Relaxed structures: Sc3Zr3FeBi2

The amount of W in Sc3Zr3FeBi2 was varied, by putting it in place of one Zr atom in cells of 27 and 18 atoms. In each cell the atoms and the lattice relaxed.

Sc3Zr3FeBi2 (P-62m), relaxed in PBEsol:
{"group": "P-62m", "cell": {"a": 7.887, "c": 3.625}, "sites": [["Bi", "2d", "1/3", "2/3", 0.5], ["Fe", "1a", 0, 0, 0], ["Sc", "3f", 0, 0.3858, 0], ["Zr", "3g", 0, 0.7663, 0.5]]}

Sc3Zr3FeBi2 (P-62m), relaxed in r2SCAN+rVV10 (doubtful: the cells may differ in a second way, such as a distortion that only some of them made, so their differences needn't come from the stated change):
{"group": "P-62m", "cell": {"a": 7.867, "c": 3.746}, "sites": [["Bi", "2d", "1/3", "2/3", 0.5], ["Fe", "1a", 0, 0, 0], ["Sc", "3f", 0, 0.3887, 0], ["Zr", "3g", 0, 0.7689, 0.5]]}

Sc3Zr3FeBi2 (P-62m), relaxed in HSE12s+SOC (doubtful: the cells may differ in a second way, such as a distortion that only some of them made, so their differences needn't come from the stated change):
{"group": "P-62m", "cell": {"a": 7.803, "c": 3.903}, "sites": [["Bi", "2d", "1/3", "2/3", 0.5], ["Fe", "1a", 0, 0, 0], ["Sc", "3f", 0, 0.398, 0], ["Zr", "3g", 0, 0.7741, 0.5]]}

Sc3Zr3FeBi2 (P-62m), relaxed in HSE06 (doubtful: the cells may differ in a second way, such as a distortion that only some of them made, so their differences needn't come from the stated change):
{"group": "P-62m", "cell": {"a": 7.897, "c": 3.743}, "sites": [["Bi", "2d", "1/3", "2/3", 0.5], ["Fe", "1a", 0, 0, 0], ["Sc", "3f", 0, 0.3897, 0], ["Zr", "3g", 0, 0.7716, 0.5]]}

W substituting for Zr in Sc3Zr3FeBi2 (P-62m), 11.1% W, relaxed in r2SCAN (doubtful: the cells may differ in a second way, such as a distortion that only some of them made, so their differences needn't come from the stated change):
27
Lattice="7.8769 0 3.8447 -3.9388 6.6636 3.8455 -3.9388 -6.6636 3.8455" pbc="T T T"
Zr 0.948 -1.491 1.935
Zr 0.948 1.491 1.935
Zr -1.774 0 1.988
Fe 7.553 0 3.745
Sc -1.498 -2.618 3.849
Fe -0.086 0 3.842
Sc 3.152 0 3.831
Sc -1.498 2.618 3.849
Bi -3.924 -2.237 5.748
Zr 0.936 -1.495 5.744
Zr -1.78 0 5.714
Zr 0.936 1.495 5.744
Bi -3.924 2.237 5.748
Bi 0.046 -4.466 5.778
Bi 3.954 -2.253 5.772
Bi 3.954 2.253 5.772
Bi 0.046 4.466 5.778
Sc 2.423 -4.164 7.664
Sc -1.509 -2.496 7.716
Sc -4.759 0 7.703
Sc 3.043 0 7.692
Sc -1.509 2.496 7.716
Sc 2.423 4.164 7.664
Fe -0.308 0 7.796
Zr 0.917 -1.474 9.626
W -1.758 0 9.602
Zr 0.917 1.474 9.626

W substituting for Zr in Sc3Zr3FeBi2 (P-62m), 11.1% W, relaxed in PBEsol:
27
Lattice="7.8611 0 3.6567 -3.9306 6.7083 3.6568 -3.9306 -6.7083 3.6568" pbc="T T T"
Zr 0.928 -1.501 1.746
Zr 0.928 1.501 1.746
Zr -1.803 0 1.777
Sc -1.468 -2.53 3.646
Sc 3.083 0 3.618
Sc -1.468 2.53 3.646
Fe -0.084 0 3.666
Bi -0.03 -4.466 5.497
Bi -3.886 -2.298 5.465
Bi 3.923 -2.219 5.494
Bi 3.923 2.219 5.494
Bi -3.886 2.298 5.465
Bi -0.03 4.466 5.497
Zr 0.913 -1.525 5.563
Zr -1.806 0 5.573
Zr 0.913 1.525 5.563
Sc 2.384 -4.198 7.238
Sc 2.384 4.198 7.238
Sc -4.71 0 7.291
Sc -1.544 -2.533 7.403
Sc 3.076 0 7.376
Sc -1.544 2.533 7.403
Fe -0.113 0 7.537
Zr 0.984 -1.588 9.149
W -1.89 0 9.097
Zr 0.984 1.588 9.149
Fe -0.162 0 10.735

W substituting for Zr in Sc3Zr3FeBi2 (P-62m), 11.1% W, relaxed in r2SCAN+rVV10 (doubtful: the cells may differ in a second way, such as a distortion that only some of them made, so their differences needn't come from the stated change):
27
Lattice="7.8524 0 3.8157 -3.9268 6.6473 3.8171 -3.9268 -6.6473 3.8171" pbc="T T T"
Zr 0.948 -1.493 1.916
Zr 0.948 1.493 1.916
Zr -1.78 0 1.982
Fe 7.536 0 3.719
Sc -1.497 -2.617 3.821
Fe -0.073 0 3.813
Sc 3.146 0 3.803
Sc -1.497 2.617 3.821
Bi 0.045 -4.456 5.734
Bi -3.913 -2.233 5.706
Bi 3.94 -2.248 5.73
Zr 0.936 -1.5 5.703
Zr -1.784 0 5.669
Zr 0.936 1.5 5.703
Bi -3.913 2.233 5.706
Bi 3.94 2.248 5.73
Bi 0.045 4.456 5.734
Sc 2.409 -4.147 7.609
Sc -4.737 0 7.642
Sc 3.04 0 7.639
Sc 2.409 4.147 7.609
Sc -1.509 -2.501 7.656
Fe -0.299 0 7.734
Sc -1.509 2.501 7.656
W -1.763 0 9.528
Zr 0.915 -1.477 9.554
Zr 0.915 1.477 9.554

W substituting for Zr in Sc3Zr3FeBi2 (P-62m), 11.1% W, relaxed in HSE06 (doubtful: the cells may differ in a second way, such as a distortion that only some of them made, so their differences needn't come from the stated change):
27
Lattice="7.8196 0 3.8864 -3.9085 6.6408 3.8838 -3.9085 -6.6408 3.8838" pbc="T T T"
Zr -1.717 0 1.936
Zr 0.931 -1.488 2.053
Zr 0.931 1.488 2.053
Fe 7.489 0 3.746
Sc -1.509 -2.594 3.902
Fe -0.179 0 3.879
Sc 3.196 0 3.85
Sc -1.509 2.594 3.902
Zr 0.926 -1.491 5.724
Zr 0.926 1.491 5.724
Bi 0.055 -4.438 5.832
Bi -3.905 -2.22 5.817
Bi 3.927 -2.241 5.825
Bi -3.905 2.22 5.817
Bi 3.927 2.241 5.825
Bi 0.055 4.438 5.832
Zr -1.728 0 5.858
Sc 2.439 -4.159 7.739
Sc 2.439 4.159 7.739
Sc -1.471 -2.481 7.787
Sc -4.77 0 7.812
Sc 3.019 0 7.751
Sc -1.471 2.481 7.787
Fe -0.296 0 7.911
Zr 0.901 -1.464 9.714
W -1.746 0 9.689
Zr 0.901 1.464 9.714

W substituting for Zr in Sc3Zr3FeBi2 (P-62m), 16.7% W, relaxed in r2SCAN (doubtful: the cells may differ in a second way, such as a distortion that only some of them made, so their differences needn't come from the stated change):
{"group": "Amm2", "cell": {"a": 7.665, "b": 13.278, "c": 7.857}, "sites": [["Bi", "4d", 0, 0.1682, 0.4988], ["Bi", "4e", 0.5, 0.166, 0.4933], ["Fe", "4c", 0.2643, 0, 0.0343], ["Sc", "4c", 0.2533, 0, 0.6043], ["Sc", "8f", 0.253, 0.1898, 0.1913], ["W", "2b", 0.5, 0, 0.2235], ["Zr", "2a", 0, 0, 0.2249], ["Zr", "4d", 0, 0.1107, 0.8823], ["Zr", "4e", 0.5, 0.1121, 0.8802]]}

W substituting for Zr in Sc3Zr3FeBi2 (P-62m), 16.7% W, relaxed in PBEsol:
{"group": "Amm2", "cell": {"a": 7.346, "b": 13.341, "c": 7.821}, "sites": [["Bi", "4d", 0, 0.1694, 0.5018], ["Bi", "4e", 0.5, 0.1668, 0.4961], ["Fe", "4c", 0.2682, 0, 0.0211], ["Sc", "4c", 0.2548, 0, 0.6015], ["Sc", "8f", 0.2542, 0.1876, 0.1934], ["W", "2b", 0.5, 0, 0.2335], ["Zr", "2a", 0, 0, 0.2309], ["Zr", "4d", 0, 0.1118, 0.8828], ["Zr", "4e", 0.5, 0.1155, 0.8777]]}

W substituting for Zr in Sc3Zr3FeBi2 (P-62m), 16.7% W, relaxed in r2SCAN+rVV10 (doubtful: the cells may differ in a second way, such as a distortion that only some of them made, so their differences needn't come from the stated change):
{"group": "Amm2", "cell": {"a": 7.6, "b": 13.256, "c": 7.832}, "sites": [["Bi", "4d", 0, 0.1683, 0.4989], ["Bi", "4e", 0.5, 0.1662, 0.4937], ["Fe", "4c", 0.2651, 0, 0.0329], ["Sc", "4c", 0.2538, 0, 0.6027], ["Sc", "8f", 0.2529, 0.1901, 0.192], ["W", "2b", 0.5, 0, 0.2264], ["Zr", "2a", 0, 0, 0.2258], ["Zr", "4d", 0, 0.111, 0.882], ["Zr", "4e", 0.5, 0.1127, 0.8798]]}

W substituting for Zr in Sc3Zr3FeBi2 (P-62m), 16.7% W, relaxed in HSE12s+SOC (doubtful: the cells may differ in a second way, such as a distortion that only some of them made, so their differences needn't come from the stated change):
{"group": "Amm2", "cell": {"a": 7.873, "b": 13.174, "c": 7.76}, "sites": [["Bi", "4d", 0, 0.1686, 0.4983], ["Bi", "4e", 0.5, 0.1651, 0.4931], ["Fe", "4c", 0.259, 0, 0.0428], ["Sc", "4c", 0.2516, 0, 0.6028], ["Sc", "8f", 0.2536, 0.1888, 0.19], ["W", "2b", 0.5, 0, 0.2139], ["Zr", "2a", 0, 0, 0.2227], ["Zr", "4d", 0, 0.112, 0.8828], ["Zr", "4e", 0.5, 0.1126, 0.8819]]}

W substituting for Zr in Sc3Zr3FeBi2 (P-62m), 16.7% W, relaxed in HSE06 (doubtful: the cells may differ in a second way, such as a distortion that only some of them made, so their differences needn't come from the stated change):
{"group": "Amm2", "cell": {"a": 7.741, "b": 13.211, "c": 7.814}, "sites": [["Bi", "4d", 0, 0.1684, 0.498], ["Bi", "4e", 0.5, 0.1656, 0.4934], ["Fe", "4c", 0.2635, 0, 0.0392], ["Sc", "4c", 0.2515, 0, 0.6059], ["Sc", "8f", 0.253, 0.1889, 0.1901], ["W", "2b", 0.5, 0, 0.2192], ["Zr", "2a", 0, 0, 0.2201], ["Zr", "4d", 0, 0.1112, 0.8821], ["Zr", "4e", 0.5, 0.1118, 0.8817]]}
